Relaxed structures: BiP6

In BiP6, a fraction x of the Bi atoms was replaced by Pb. Every composition used one cell of 14 atoms with 2 of these sites, and the atoms and the lattice relaxed.

BiP6 (P-1), relaxed in PBEsol (VASP):
{"group": "P-1", "cell": {"a": 3.468, "b": 5.628, "c": 7.174, "alpha": 88.89, "beta": 76.11, "gamma": 72.11}, "sites": [["Bi", "1a", 0, 0, 0], ["P", "2i", 0.0958, 0.5723, 0.2344], ["P", "2i", 0.2575, 0.1746, 0.3129], ["P", "2i", 0.4288, 0.7026, 0.4406]]}

PbP6 (P-1), relaxed in PBEsol (VASP) (doubtful):
{"group": "P-1", "cell": {"a": 3.471, "b": 5.534, "c": 7.599, "alpha": 90.97, "beta": 103.1, "gamma": 108.25}, "sites": [["P", "2i", 0.0744, 0.4056, 0.7455], ["P", "2i", 0.2509, 0.8066, 0.6952], ["P", "2i", 0.4156, 0.2913, 0.5399], ["Pb", "1a", 0, 0, 0]]}
